Relaxed structures from a DFT study of interstitial B in YOF (R-3m)

They can include metastable forms and reference structures, such as a clean host or a free molecule. Learned potentials proposed many of the starting structures, and made any amorphous part.

A periodic cell (BF44O44Y44, atomic moments summing to 0.8 μB), relaxed in r2SCAN:
133
Lattice="-1.8981 -1.0959 12.5995 -11.3886 2.1917 -6.2998 3.7962 -10.9587 -6.2998" pbc="T T T"
O -7.607 -8.813 -10.3
O -5.709 -7.681 -8.569
O -7.588 -4.402 -8.561
Y -7.608 -8.768 -8.027
Y -3.816 -8.801 -8.035
Y -5.689 -5.495 -8.016
F -1.903 -9.853 -6.998
F -3.778 -6.584 -7.006
F -9.477 -3.297 -6.981
F -7.642 -6.558 -6.947
F -7.607 -8.775 -5.61
F -3.807 -8.77 -5.625
F -0.002 -8.751 -5.627
F -5.691 -5.501 -5.629
F -1.897 -5.491 -5.634
F -7.591 -2.199 -5.61
F -9.502 1.07 -5.607
F -9.605 -5.423 -5.535
Y -5.704 -9.874 -4.574
Y -1.917 -9.858 -4.573
Y 1.904 -9.89 -4.556
Y -7.612 -6.579 -4.564
Y -3.804 -6.585 -4.588
Y -5.702 -3.289 -4.596
Y -7.585 0.004 -4.563
Y -0.007 -6.595 -4.549
Y -9.505 -3.249 -4.504
O -3.796 -4.387 -4.054
O -5.706 -7.679 -4.025
O -1.906 -7.676 -4.02
O 1.894 -7.692 -3.978
O -7.575 -4.397 -4.03
O -9.439 -1.09 -4.026
O -5.68 -1.099 -4.031
O -5.698 -9.872 -2.289
O -1.912 -9.86 -2.295
O 1.885 -9.86 -2.278
O -7.59 -6.611 -2.301
O -3.811 -6.583 -2.325
O -0.012 -6.577 -2.291
O -5.683 -3.284 -2.323
O -1.905 -3.283 -2.329
O -11.41 0.04 -2.264
O -7.616 -0.025 -2.289
O -3.806 0.016 -2.301
O -9.351 -3.409 -2.206
Y -1.912 -7.684 -1.762
Y -3.813 -4.373 -1.807
Y 0.006 -4.374 -1.77
Y -9.578 -1.197 -1.768
Y -5.718 -1.093 -1.752
Y -9.473 -7.718 -1.732
Y -5.693 -7.691 -1.745
Y 1.881 -7.671 -1.71
Y -7.513 -4.423 -1.728
Y -1.909 -1.098 -1.737
F -1.955 -5.466 -0.788
F -7.597 -8.789 -0.677
F -3.792 -8.754 -0.684
F -0.019 -8.765 -0.675
F -5.687 -5.519 -0.7
F -7.566 -2.207 -0.671
F -3.815 -2.176 -0.717
F -0.021 -2.193 -0.69
F -9.504 1.069 -0.682
F -9.42 -5.574 -0.598
F -0.031 -4.42 0.544
F -3.906 -4.35 0.595
F -0.014 -10.936 0.697
F -9.495 -7.718 0.716
F -5.715 -7.687 0.685
F -1.891 -7.631 0.668
F -7.591 -4.404 0.702
F -9.491 -1.112 0.693
F -5.725 -1.066 0.67
F -1.924 -1.071 0.661
Y -2.091 -5.395 1.47
Y -7.617 -8.813 1.748
Y -3.814 -8.767 1.731
Y -5.744 -5.486 1.734
Y -7.614 -2.194 1.731
Y -3.873 -2.127 1.715
Y -0.023 -8.765 1.767
Y -9.479 -5.514 1.797
Y -0.043 -2.318 1.771
Y -11.381 -2.183 1.769
O -2.074 -3.216 2.198
O -5.696 -9.865 2.299
O 1.875 -9.866 2.288
O -1.902 -9.844 2.294
O -7.597 -6.607 2.313
O -3.833 -6.559 2.263
O -9.486 -3.306 2.314
O -5.723 -3.291 2.291
O -11.395 -0.004 2.3
O -7.602 -0.001 2.292
O -3.821 0.035 2.293
O -0.122 -6.478 2.421
B -0.481 -5.208 3.146
O -1.762 -5.535 3.874
O -3.795 -8.762 4.002
O 0.025 -8.785 4.03
O -5.691 -5.495 4.01
O -11.384 -2.195 4.03
O -7.588 -2.195 4.018
O -3.816 -2.174 4.015
Y -3.79 -6.594 4.531
Y -1.863 -3.279 4.497
Y -1.901 -9.867 4.571
Y -9.485 -3.297 4.585
Y -5.683 -3.291 4.555
Y -11.395 -0.007 4.584
Y -7.598 -0.007 4.562
Y -3.805 0 4.572
Y 0.162 -6.698 4.825
F -3.696 -4.444 5.526
F -0.004 -10.956 5.608
F -1.879 -7.638 5.623
F -7.582 -4.389 5.613
F -9.482 -1.099 5.62
F -5.704 -1.089 5.621
F -1.92 -1.099 5.616
F -0.016 -4.435 5.753
F -5.651 -3.304 6.945
F -1.912 -3.275 6.977
F -7.588 0.021 6.986
F 0.034 -6.629 7.081
Y -3.783 -4.383 8.002
Y -5.692 -1.091 8.029
Y -1.908 -1.103 8.025
O -1.893 -5.487 8.565
O -3.806 -2.19 8.58
O -1.902 -1.111 10.304

A periodic cell (BF44O44Y44, charge +2, atomic moments summing to 0.7 μB), relaxed in r2SCAN:
133
Lattice="-1.8981 -1.0959 12.5995 -11.3886 2.1917 -6.2998 3.7962 -10.9587 -6.2998" pbc="T T T"
O -7.583 -8.74 -10.342
O -5.682 -7.65 -8.561
O -7.591 -4.348 -8.585
Y -7.57 -8.733 -8.086
Y -3.783 -8.752 -8.019
Y -5.687 -5.45 -8.014
F -1.883 -9.839 -6.997
F -7.605 -6.5 -6.997
F -3.782 -6.55 -6.983
F -9.495 -3.333 -6.954
F -7.595 -8.741 -5.792
F -3.821 -8.737 -5.608
F 0.002 -8.73 -5.631
F -5.69 -5.486 -5.595
F -1.88 -5.456 -5.627
F -7.603 -2.178 -5.605
F -9.465 1.089 -5.558
F -9.514 -5.742 -5.445
Y -5.679 -9.796 -4.56
Y -1.916 -9.833 -4.605
Y 1.896 -9.842 -4.579
Y -7.534 -6.573 -4.561
Y -0.007 -6.573 -4.569
Y -3.792 -6.55 -4.565
Y -9.485 -3.265 -4.564
Y -5.711 -3.27 -4.566
Y -7.585 0.005 -4.524
O -5.691 -7.658 -3.993
O -1.909 -7.645 -4.026
O 1.895 -7.649 -4.004
O -7.591 -4.377 -4.035
O -3.807 -4.363 -4.005
O -9.495 -1.09 -3.997
O -5.692 -1.083 -3.996
O -9.137 -8.198 -3.82
B -8.49 -9.3 -3.097
O -5.655 -9.912 -2.27
O -1.909 -9.835 -2.332
O 1.89 -9.841 -2.316
O -3.82 -6.562 -2.296
O -7.628 -6.494 -2.269
O -0.009 -6.535 -2.309
O -9.493 -3.281 -2.313
O -5.719 -3.258 -2.273
O -1.907 -3.25 -2.302
O -11.397 0.013 -2.312
O -7.583 0.005 -2.281
O -3.78 0.012 -2.298
Y -0.036 -10.913 -1.842
Y 1.891 -7.657 -1.754
Y -1.915 -7.642 -1.766
Y -5.734 -7.678 -1.723
Y -3.822 -4.378 -1.731
Y -0.018 -4.358 -1.737
Y -7.599 -4.339 -1.726
Y -9.509 -1.073 -1.744
Y -5.699 -1.077 -1.717
Y -1.914 -1.09 -1.73
Y -9.463 -7.543 -1.538
F -3.797 -8.752 -0.691
F -0.022 -8.7 -0.729
F -5.704 -5.472 -0.69
F -1.906 -5.455 -0.705
F -3.787 -2.17 -0.704
F 0.026 -2.178 -0.683
F -9.459 1.069 -0.687
F -9.537 -5.427 -0.642
F -7.697 -2.13 -0.622
F -7.548 -8.727 -0.53
F 0.03 -10.815 0.629
F -1.894 -1.064 0.647
F -1.916 -7.654 0.682
F -9.492 -7.621 0.733
F -5.67 -7.641 0.711
F -7.605 -4.374 0.685
F -3.815 -4.361 0.671
F 0.007 -4.359 0.666
F -5.706 -1.089 0.662
F -9.723 -0.976 0.87
Y -3.829 -8.742 1.735
Y -0.13 -8.681 1.679
Y -5.7 -5.458 1.734
Y -1.92 -5.45 1.695
Y -11.399 -2.297 1.721
Y -7.596 -2.172 1.746
Y -3.822 -2.174 1.701
Y -0.006 -2.175 1.725
Y -7.569 -8.734 1.784
Y -9.478 -5.458 1.771
O -0.024 -6.547 2.249
O -1.909 -3.268 2.243
O -3.811 0.027 2.239
O -5.691 -9.85 2.313
O -1.916 -9.846 2.282
O -7.585 -6.552 2.318
O -3.796 -6.551 2.287
O -9.497 -3.276 2.292
O -5.715 -3.265 2.281
O -7.597 0.024 2.261
O -11.679 0.534 2.46
O 0.104 -8.773 3.902
O -3.782 -8.747 4.012
O -1.893 -5.47 3.972
O -5.681 -5.448 4.017
O -7.597 -2.173 4.023
O -3.819 -2.178 3.962
O -11.366 -2.112 3.966
Y -1.883 -9.842 4.549
Y 0.003 -6.546 4.525
Y -1.907 -3.312 4.464
Y -3.793 -6.558 4.554
Y -9.47 -3.28 4.577
Y -5.691 -3.27 4.559
Y -7.562 0.017 4.561
Y -11.273 -0.026 4.782
F -1.953 -1.106 5.407
F 0.01 -10.899 5.607
F -1.833 -7.668 5.566
F -7.598 -4.374 5.628
F 0.026 -4.397 5.586
F -3.764 -4.335 5.622
F -5.647 -1.056 5.629
F -9.466 -1.114 5.667
F -1.799 -3.309 6.928
F -0.023 -6.542 7.007
F -5.703 -3.269 6.985
F -7.595 0.01 6.99
Y -2.133 -1.212 7.547
Y -3.833 -4.409 8.029
Y -5.757 -1.081 8.034
O -3.792 -2.165 8.531
O -1.916 -5.457 8.592
O -1.835 -1.062 10.478

A periodic cell (BF22O22Y22, charge +2, atomic moments summing to 0.6 μB), relaxed in r2SCAN:
67
Lattice="7.5924 -6.5752 0 -7.5924 -2.1917 6.2998 -1.8981 -7.6711 -6.2998" pbc="T T T"
F -0.045 -8.792 -5.582
Y 3.804 -13.135 -4.625
Y 1.91 -9.893 -4.557
Y -1.856 -9.83 -4.582
O 3.812 -10.985 -4.054
O 1.881 -7.683 -4.067
O 0.001 -10.961 -4.032
O -1.92 -7.682 -4.044
O -1.977 -9.959 -2.389
O -3.835 -6.616 -2.355
O -0.035 -6.594 -2.358
O 0.005 -13.179 -2.343
O 1.891 -9.874 -2.303
O 5.704 -9.872 -2.329
O -5.643 -9.953 -2.144
Y 0.026 -10.976 -1.767
Y 3.795 -11.01 -1.8
Y -5.699 -7.682 -1.765
Y -1.938 -7.694 -1.789
Y 1.848 -7.648 -1.849
Y -0.03 -4.418 -1.772
Y -3.691 -11.06 -1.529
F 3.804 -8.724 -0.933
F -0.128 -8.813 -0.77
F 1.846 -12.114 -0.746
F -7.595 -8.818 -0.712
F -3.756 -8.789 -0.686
F -1.884 -5.53 -0.73
F 1.802 -5.489 -0.653
F -0.012 -2.215 -0.698
F -5.71 -12.122 -0.553
F -1.752 -12.017 -0.609
F -3.814 -4.408 0.48
F -1.899 -14.258 0.64
F 1.787 -7.793 0.566
F -5.679 -7.679 0.644
F 5.756 -7.731 0.604
F -3.777 -10.993 0.719
F -1.921 -7.647 0.679
F 3.803 -4.455 0.657
F 0.263 -10.802 0.823
F -0.194 -4.274 0.81
Y 3.781 -8.518 1.208
Y -0.122 -8.695 1.629
Y -1.874 -12.082 1.735
Y -7.608 -8.755 1.687
Y -3.829 -8.766 1.706
Y -5.638 -5.529 1.709
Y -1.953 -5.507 1.716
Y 1.858 -5.444 1.704
O -1.916 -9.852 2.22
O -7.574 -6.582 2.244
O -0.02 -6.575 2.229
O 3.763 -6.617 2.207
O -3.785 -6.581 2.276
O -2.472 -3.308 2.417
O -5.026 -3.342 2.462
B -3.74 -3.347 3.17
O 0.098 -8.862 3.852
O -3.823 -8.73 3.975
O -5.748 -5.518 3.997
O -1.79 -5.501 4.032
Y -1.874 -9.85 4.435
Y 0.053 -6.64 4.518
Y -3.788 -6.534 4.548
Y -5.752 -3.394 4.725
F -1.842 -7.744 5.548

A periodic cell (BF22O22Y22, charge +3), relaxed in HSE06:
67
Lattice="7.5924 -6.5752 0 -7.5924 -2.1917 6.2998 -1.8981 -7.6711 -6.2998" pbc="T T T"
F -0.055 -8.556 -5.74
Y 1.964 -9.861 -4.595
Y 3.775 -13.133 -4.521
O -0.118 -10.945 -4.486
O 3.781 -10.944 -3.982
O 1.919 -7.758 -3.979
O -1.935 -7.752 -3.912
B -0.656 -11.298 -3.289
O -0.236 -12.454 -2.674
O -1.468 -10.405 -2.614
O 5.706 -9.905 -2.273
O 0.042 -6.598 -2.294
O -3.774 -6.548 -2.276
O -5.627 -9.953 -2.222
O 1.808 -9.966 -2.241
Y 1.932 -7.712 -1.776
Y -3.777 -11.066 -1.742
Y 3.826 -10.953 -1.721
Y -5.473 -7.824 -1.689
Y 5.678 -7.693 -1.741
Y -1.843 -7.524 -1.701
Y 0.027 -4.4 -1.742
Y 0.226 -10.889 -1.092
F -3.492 -8.908 -0.954
F 0.064 -14.899 -0.933
F 3.785 -8.819 -0.69
F -1.911 -5.506 -0.716
F 1.93 -5.538 -0.738
F -0.028 -2.22 -0.724
F 1.839 -12.254 -0.582
F -5.656 -12.118 -0.63
F -0.151 -8.797 -0.618
F -1.769 -12.079 -0.537
F 1.867 -7.766 0.636
F -0.062 -4.512 0.624
F -3.774 -10.952 0.67
F -5.54 -7.875 0.66
F -1.913 -7.648 0.739
F 5.61 -7.592 0.66
F 3.826 -4.489 0.726
F -3.807 -4.437 0.701
F -1.897 -14.349 0.761
F 0.07 -10.956 1.013
Y 1.93 -5.675 1.497
Y -0.157 -2.054 1.482
Y -1.872 -5.501 1.741
Y -1.888 -12.102 1.815
Y -7.56 -8.783 1.767
Y -3.749 -8.805 1.796
Y 3.786 -8.823 1.774
Y 0.002 -8.757 1.887
Y -5.61 -5.534 1.865
O -1.881 -9.887 2.338
O 1.941 -9.867 2.349
O -7.532 -6.632 2.302
O -1.869 -3.243 2.281
O -3.757 -6.61 2.355
O 0.073 -6.601 2.356
O 3.717 -6.628 2.402
O -3.793 -8.809 4.018
O -1.872 -5.481 3.997
O 0.015 -8.769 4.092
O -5.664 -5.494 4.064
Y -3.766 -6.613 4.584
Y -0.057 -6.59 4.601
Y -5.661 -3.317 4.567
F -1.879 -7.635 5.589

A periodic cell (BF22O22Y22, charge +2, net moment 1 μB), relaxed in HSE06:
67
Lattice="7.5924 -6.5752 0 -7.5924 -2.1917 6.2998 -1.8981 -7.6711 -6.2998" pbc="T T T"
F 0.008 -8.76 -5.647
Y 3.796 -13.15 -4.552
Y -1.869 -9.864 -4.595
Y 1.881 -9.869 -4.569
O -1.892 -7.646 -4.052
O 3.796 -10.96 -4.023
O 0.013 -10.947 -4.035
O -0.011 -13.146 -2.36
O -5.69 -9.865 -2.363
O -1.886 -9.839 -2.361
O 1.916 -9.812 -2.36
O 5.745 -9.747 -2.423
O 0.036 -6.587 -2.339
O -3.818 -6.539 -2.296
O 3.895 -6.603 -2.137
Y 1.851 -14.214 -1.851
Y -3.763 -10.963 -1.878
Y -0.015 -10.941 -1.811
Y 3.807 -10.932 -1.787
Y 1.891 -7.678 -1.766
Y -1.873 -7.64 -1.817
Y 0.049 -4.392 -1.803
Y 5.854 -7.712 -1.569
F -3.827 -8.783 -0.908
F 1.926 -5.418 -0.758
F -1.869 -5.339 -0.802
F -1.85 -12.056 -0.748
F -5.657 -12.015 -0.682
F 1.792 -11.898 -0.697
F 0.047 -8.812 -0.721
F -7.539 -8.742 -0.701
F 0.092 -2.271 -0.716
F 3.841 -8.908 -0.625
F -1.867 -7.597 0.462
F -3.691 -10.984 0.614
F 1.898 -7.62 0.61
F -5.632 -7.506 0.596
F -1.86 -14.211 0.683
F 5.743 -7.682 0.682
F 0.027 -4.426 0.67
F 3.789 -4.35 0.701
F -3.818 -4.728 0.848
F -0.207 -10.856 0.882
Y -4.018 -8.879 1.226
Y -1.922 -12.168 1.68
Y -7.622 -8.779 1.69
Y 3.805 -8.764 1.704
Y 0.014 -8.674 1.706
Y -1.826 -5.503 1.688
Y 1.902 -5.467 1.699
Y -5.852 -5.36 1.66
O -5.672 -9.827 2.198
O 1.885 -9.808 2.202
O 3.802 -6.579 2.233
O -1.882 -3.3 2.2
O -7.596 -6.597 2.255
O 0.023 -6.573 2.274
O -2.161 -9.329 2.415
O -3.415 -7.143 2.478
B -2.778 -8.247 3.185
O -5.566 -5.481 3.858
O 0.075 -8.823 4.002
O -1.904 -5.428 3.958
Y -0.031 -6.598 4.52
Y -5.632 -3.277 4.504
Y -3.743 -6.473 4.715
F -1.835 -7.61 5.746

A periodic cell (BF22O22Y22, charge +1), relaxed in HSE06:
67
Lattice="7.5924 -6.5752 0 -7.5924 -2.1917 6.2998 -1.8981 -7.6711 -6.2998" pbc="T T T"
F -0.057 -8.736 -5.634
Y 3.783 -13.121 -4.613
Y -1.888 -9.791 -4.587
Y 1.886 -9.85 -4.569
O 3.816 -10.965 -4.051
O 1.877 -7.645 -4.061
O -0.02 -10.901 -4.025
O -1.925 -7.656 -4.032
O -0.037 -6.547 -2.358
O 0.006 -13.113 -2.331
O -1.914 -9.893 -2.317
O 1.905 -9.829 -2.328
O 5.675 -9.83 -2.298
O -3.822 -6.576 -2.343
Y 3.797 -10.954 -1.8
Y 0.054 -10.926 -1.754
Y -5.692 -7.609 -1.78
Y -1.91 -7.639 -1.781
Y 1.859 -7.591 -1.839
Y 5.677 -7.606 -1.788
Y -0.033 -4.36 -1.763
Y -3.543 -11.019 -1.434
F 1.902 -12.047 -0.751
F -7.463 -8.822 -0.829
F -0.042 -8.741 -0.754
F 3.741 -8.665 -0.823
F -3.868 -8.819 -0.733
F -1.911 -5.49 -0.713
F 1.809 -5.353 -0.693
F -0.02 -2.159 -0.699
F -5.67 -11.983 -0.588
F -1.776 -12.046 -0.606
F 1.798 -7.532 0.537
F -3.811 -4.283 0.531
F -1.843 -14.277 0.632
F -1.962 -7.665 0.635
F -5.706 -7.623 0.64
F 0.033 -10.908 0.679
F 5.643 -7.725 0.677
F 3.774 -4.362 0.67
F -3.741 -10.951 0.76
F -0.158 -4.272 0.787
Y 3.578 -8.535 1.373
Y -7.591 -8.716 1.693
Y -3.829 -8.724 1.742
Y -0.084 -8.718 1.689
Y -5.623 -5.359 1.749
Y 1.825 -5.39 1.709
Y -1.847 -12.041 1.779
Y -1.975 -5.479 1.766
O 1.832 -9.677 2.174
O 3.721 -6.558 2.246
O -1.924 -9.831 2.285
O -3.801 -6.589 2.252
O -7.574 -6.537 2.279
O -0.035 -6.549 2.257
O -2.164 -3.258 2.405
B -3.352 -3.553 3.127
O -3.693 -2.368 3.833
O -0.011 -8.766 3.971
O -3.838 -8.67 3.984
O -5.779 -5.451 3.983
O -1.751 -5.462 4.089
Y 0.055 -6.616 4.53
Y -3.799 -6.408 4.502
Y -5.718 -3.324 4.487
F -1.901 -7.685 5.615

A periodic cell (BF22O22Y22, net moment 1 μB), relaxed in HSE06:
67
Lattice="7.5924 -6.5752 0 -7.5924 -2.1917 6.2998 -1.8981 -7.6711 -6.2998" pbc="T T T"
F 0.07 -8.847 -5.676
Y 3.794 -13.198 -4.59
Y -1.936 -10.026 -4.565
Y 1.901 -9.876 -4.6
O 0.049 -10.963 -4.052
O 3.793 -10.974 -4.053
O -1.884 -7.749 -4.053
O 1.899 -7.684 -4.012
O -3.785 -6.593 -2.351
O -5.7 -9.885 -2.316
O 1.865 -9.89 -2.341
O -1.915 -9.838 -2.316
O 5.664 -9.845 -2.313
O -0.002 -6.585 -2.324
O 0.13 -13.279 -2.247
Y -3.747 -10.971 -1.856
Y -0.1 -11.077 -1.817
Y 3.738 -10.965 -1.819
Y -5.624 -7.719 -1.756
Y -1.887 -7.698 -1.804
Y 1.878 -7.702 -1.768
Y 5.691 -7.677 -1.751
Y 0.001 -4.384 -1.801
Y -1.739 -14.373 -1.517
F -1.954 -5.476 -0.812
F 1.937 -5.494 -0.753
F 1.888 -12.077 -0.716
F -3.76 -8.78 -0.709
F -0.01 -8.785 -0.715
F 3.719 -8.724 -0.706
F 0.005 -2.207 -0.723
F -1.915 -12.105 -0.577
F -7.542 -8.857 -0.636
F -0.016 -4.439 0.505
F 5.679 -7.637 0.602
F -3.9 -4.356 0.575
F 3.789 -4.401 0.645
F -1.88 -14.311 0.74
F -3.82 -10.944 0.657
F -0.019 -10.947 0.674
F -5.692 -7.697 0.668
F -1.88 -7.639 0.654
F 1.76 -7.597 0.735
Y -2.092 -5.4 1.439
Y -1.917 -12.046 1.736
Y -7.592 -8.827 1.738
Y -3.813 -8.781 1.705
Y -0.032 -8.783 1.735
Y 3.714 -8.714 1.699
Y -5.749 -5.485 1.682
Y 1.886 -5.43 1.77
O -3.83 -6.564 2.235
O -2.071 -3.214 2.159
O -1.904 -9.851 2.271
O 1.86 -9.87 2.261
O -7.613 -6.589 2.254
O 3.795 -6.571 2.251
O -0.115 -6.473 2.395
B -0.477 -5.206 3.107
O -1.755 -5.535 3.824
O -3.788 -8.771 3.958
O 0.022 -8.789 3.994
O -5.696 -5.502 3.954
Y -3.809 -6.613 4.492
Y -5.67 -3.336 4.529
F -3.68 -4.471 5.474
F -1.888 -7.622 5.565

A periodic cell (BF22O22Y22, charge -1, net moment 2 μB), relaxed in HSE06:
67
Lattice="7.5924 -6.5752 0 -7.5924 -2.1917 6.2998 -1.8981 -7.6711 -6.2998" pbc="T T T"
F -0.088 -8.721 -5.565
Y 3.793 -13.126 -4.631
Y 1.9 -9.858 -4.622
Y -1.91 -9.847 -4.578
O 0 -10.954 -4.021
O 3.798 -10.943 -4.045
O 1.887 -7.672 -4.035
O -1.925 -7.625 -4.023
O 0.038 -13.151 -2.308
O 1.908 -9.857 -2.336
O 5.692 -9.867 -2.345
O -5.666 -9.808 -2.315
O -1.879 -9.792 -2.33
O 0.005 -6.567 -2.336
O -3.798 -6.544 -2.339
Y 0.009 -10.941 -1.777
Y 3.8 -10.944 -1.786
Y 1.891 -7.694 -1.774
Y 5.701 -7.679 -1.78
Y -5.666 -7.637 -1.779
Y -1.894 -7.625 -1.783
Y -0.023 -4.372 -1.781
Y -3.768 -10.828 -1.72
O -3.78 -13.142 -0.91
F -1.895 -5.467 -0.755
F 1.918 -12.036 -0.718
F -7.55 -8.807 -0.723
F 0.008 -8.753 -0.729
F 3.818 -8.781 -0.736
F -3.773 -8.686 -0.701
F 1.85 -5.518 -0.7
F 0.002 -2.199 -0.73
F -5.898 -11.93 -0.62
F -1.699 -11.859 -0.625
F -5.728 -7.675 0.638
F 1.942 -7.714 0.635
F -1.828 -14.258 0.653
F -3.806 -10.877 0.679
F 0.112 -10.898 0.716
F -1.872 -7.654 0.663
F 5.706 -7.741 0.694
F -3.774 -4.384 0.656
F -0.003 -4.377 0.658
F 3.735 -4.4 0.668
Y -1.902 -12.047 1.673
Y -7.591 -8.762 1.717
Y -3.797 -8.754 1.727
Y 0.031 -8.768 1.718
Y 3.834 -8.766 1.726
Y -5.683 -5.476 1.718
Y -1.89 -5.482 1.709
Y 1.899 -5.48 1.725
O -3.857 -6.613 2.235
O 0.09 -6.619 2.236
O -1.888 -9.856 2.266
O 1.951 -9.862 2.301
O -7.6 -6.561 2.262
O 3.811 -6.56 2.257
O -1.882 -3.237 2.266
O -3.827 -8.798 3.977
O 0.031 -8.796 3.971
O -5.725 -5.506 3.982
B -1.891 -5.482 4.058
Y -5.667 -3.301 4.527
Y 0.113 -6.65 4.565
Y -3.896 -6.646 4.572
F -1.907 -7.907 5.656

A periodic cell (BF22O22Y22, charge -2, net moment 1 μB), relaxed in HSE06:
67
Lattice="7.5924 -6.5752 0 -7.5924 -2.1917 6.2998 -1.8981 -7.6711 -6.2998" pbc="T T T"
F 0.06 -8.691 -5.586
Y 3.793 -13.113 -4.547
Y -1.89 -9.834 -4.538
Y 1.886 -9.833 -4.535
O -0.024 -10.901 -3.967
O 3.775 -10.938 -3.985
O -1.901 -7.642 -3.972
O 1.869 -7.64 -3.975
O 0.044 -13.078 -2.292
O -5.614 -9.833 -2.256
O 1.891 -9.838 -2.278
O -3.801 -6.556 -2.266
O -0.003 -6.527 -2.278
O 5.632 -9.916 -2.248
O -1.892 -9.822 -2.249
Y 5.549 -7.697 -1.763
Y 3.781 -10.961 -1.71
Y -3.761 -10.942 -1.71
Y 0.001 -10.927 -1.715
Y -5.708 -7.662 -1.728
Y -1.893 -7.625 -1.709
Y 1.862 -7.628 -1.718
Y 0.015 -4.292 -1.726
F -5.677 -12.097 -0.664
F 1.9 -12.022 -0.662
F -3.776 -8.719 -0.653
F 0.008 -8.728 -0.703
F -1.866 -5.497 -0.686
F -1.874 -11.991 -0.631
F 3.728 -8.75 -0.642
F 1.9 -5.467 -0.646
F -7.458 -8.56 -0.529
F 0.177 -2.375 -0.454
F -3.691 -4.405 0.641
F -1.929 -14.217 0.725
F -3.896 -10.968 0.651
F 0.026 -10.919 0.7
F -1.861 -7.652 0.697
F 5.722 -7.689 0.671
F 1.889 -7.639 0.714
F -0.005 -4.446 0.747
F -5.622 -7.591 0.752
F 3.716 -4.321 0.788
Y -3.822 -8.723 1.746
Y -1.904 -12.016 1.783
Y 0.012 -8.771 1.759
Y -7.601 -8.722 1.753
Y 3.842 -8.746 1.76
Y -1.853 -5.479 1.774
Y 1.885 -5.465 1.767
Y -5.667 -5.446 1.777
O -2.089 -9.894 2.197
O 2.107 -9.896 2.216
O 3.823 -6.557 2.31
O -7.598 -6.539 2.31
O -3.743 -6.546 2.31
O 0.023 -6.508 2.291
O -1.859 -3.264 2.322
O -0.006 -10.153 3.625
O -3.877 -8.745 4.009
O -5.618 -5.568 3.998
O -1.878 -5.429 4.035
B 0.004 -8.817 4.092
Y -3.744 -6.583 4.564
Y 0.036 -6.552 4.571
Y -5.566 -3.37 4.55
F -2.084 -7.601 5.782

A periodic cell (BF22O22Y22, charge -3), relaxed in HSE06:
67
Lattice="7.5924 -6.5752 0 -7.5924 -2.1917 6.2998 -1.8981 -7.6711 -6.2998" pbc="T T T"
F -0.034 -8.762 -5.598
Y 1.867 -9.868 -4.591
Y 3.733 -13.179 -4.515
Y -1.94 -9.881 -4.531
O -0.003 -10.952 -4.027
O 3.743 -10.917 -3.989
O -1.918 -7.689 -3.987
O 1.876 -7.676 -3.984
O -4.451 -9.172 -2.769
O -0.044 -13.098 -2.287
O -1.808 -9.889 -2.264
O 1.874 -9.86 -2.296
O 5.687 -9.88 -2.296
O -0.027 -6.598 -2.28
O -3.774 -6.469 -2.286
B -5.653 -9.858 -2.24
Y -3.752 -11.04 -1.766
Y 0.004 -10.964 -1.736
Y 3.78 -10.938 -1.73
Y -1.986 -7.718 -1.748
Y 1.876 -7.683 -1.724
Y 5.697 -7.682 -1.728
Y -5.708 -7.629 -1.735
Y -0.01 -4.406 -1.734
F 0.02 -8.782 -0.674
F 3.779 -8.78 -0.74
F -1.906 -5.49 -0.683
F 1.927 -5.533 -0.717
F -0.05 -2.253 -0.661
F -5.716 -12.243 -0.586
F -1.926 -12.146 -0.648
F 1.878 -12.004 -0.641
F -7.786 -8.644 -0.534
F -3.645 -8.58 -0.461
F 0.078 -4.486 0.599
F -3.794 -10.963 0.694
F -0.108 -11.005 0.654
F -5.744 -7.66 0.728
F -1.774 -7.659 0.735
F 1.881 -7.692 0.671
F 5.693 -7.679 0.666
F -3.793 -4.418 0.681
F 3.798 -4.397 0.677
F -2.012 -14.238 0.797
Y -1.932 -12.075 1.745
Y -7.631 -8.785 1.742
Y -3.819 -8.794 1.749
Y -1.893 -5.545 1.74
Y 1.88 -5.483 1.747
Y 0.015 -8.787 1.764
Y 3.814 -8.772 1.772
Y -5.699 -5.495 1.761
O 1.779 -9.961 2.185
O 3.725 -6.417 2.193
O -1.729 -3.474 2.169
O -1.923 -9.885 2.308
O -7.631 -6.594 2.301
O -3.809 -6.629 2.287
O 0.023 -6.598 2.32
O -3.801 -8.795 4.016
O -0.049 -8.791 4.011
O -5.718 -5.565 3.999
O -1.895 -5.59 3.999
Y -5.636 -3.289 4.532
Y -3.801 -6.579 4.559
Y 0.019 -6.615 4.55
F -1.905 -7.706 5.631
